Relaxed structures: ZrTiSi2

The outermost plane of Zr on both faces of a (100) film of ZrTiSi2 was replaced by Nb, Hf or Ta. The film has 16 atoms in its cell. They relaxed, at the in-plane lattice that an earlier step gave it.

A (100) film of ZrTiSi2, about 10 Å thick (on the ordered crystal's own axes), relaxed in PBEsol:
16
Lattice="3.6952 0 0 0 6.7341 0 0 0 21.9374" pbc="T T F"
Zr 2.771 1.434 6.59
Si 0.924 3.264 6.68
Si 0.924 6.379 7.49
Ti 2.771 4.502 7.889
Si 2.771 0.278 9.067
Ti 0.924 2.098 9.08
Si 2.771 3.501 10.233
Zr 0.924 5.453 10.252
Zr 2.771 1.058 11.685
Si 0.924 3.01 11.705
Ti 2.771 4.413 12.857
Si 0.924 6.233 12.87
Ti 0.924 2.009 14.049
Si 2.771 0.131 14.447
Si 2.771 3.247 15.257
Zr 0.924 5.077 15.348

A (100) film of ZrTiSi2, about 10 Å thick (on the ordered crystal's own axes), with Nb for the outermost Zr, relaxed in PBEsol:
16
Lattice="3.6952 0 0 0 6.7341 0 0 0 21.7579" pbc="T T F"
Si 0.924 3.174 6.608
Nb 2.771 1.446 6.699
Si 0.924 6.391 7.36
Ti 2.771 4.484 7.765
Si 2.771 0.252 8.992
Ti 0.924 2.074 9.007
Si 2.771 3.501 10.135
Zr 0.924 5.446 10.155
Zr 2.771 1.065 11.603
Si 0.924 3.01 11.622
Ti 2.771 4.437 12.751
Si 0.924 6.259 12.766
Ti 0.924 2.027 13.993
Si 2.771 0.12 14.398
Nb 0.924 5.065 15.059
Si 2.771 3.336 15.15

A (100) film of ZrTiSi2, about 10 Å thick (on the ordered crystal's own axes), with Hf for the outermost Zr, relaxed in PBEsol:
16
Lattice="3.6952 0 0 0 6.7341 0 0 0 21.7579" pbc="T T F"
Hf 2.771 1.455 6.561
Si 0.924 3.268 6.568
Si 0.924 6.374 7.376
Ti 2.771 4.496 7.793
Si 2.771 0.275 8.986
Ti 0.924 2.098 8.991
Si 2.771 3.502 10.142
Zr 0.924 5.452 10.158
Zr 2.771 1.059 11.6
Si 0.924 3.009 11.616
Ti 2.771 4.413 12.767
Si 0.924 6.236 12.772
Ti 0.924 2.015 13.965
Si 2.771 0.136 14.382
Si 2.771 3.243 15.19
Hf 0.924 5.056 15.197

A (100) film of ZrTiSi2, about 10 Å thick (on the ordered crystal's own axes), with Ta for the outermost Zr, relaxed in PBEsol:
16
Lattice="3.6952 0 0 0 6.7341 0 0 0 21.7579" pbc="T T F"
Si 0.924 3.189 6.581
Ta 2.771 1.469 6.737
Si 0.924 6.394 7.343
Ti 2.771 4.478 7.762
Si 2.771 0.25 9.006
Ti 0.924 2.076 9.002
Si 2.771 3.5 10.137
Zr 0.924 5.443 10.149
Zr 2.771 1.068 11.609
Si 0.924 3.011 11.621
Ti 2.771 4.435 12.756
Si 0.924 6.261 12.752
Ti 0.924 2.033 13.995
Si 2.771 0.117 14.415
Ta 0.924 5.042 15.021
Si 2.771 3.321 15.177
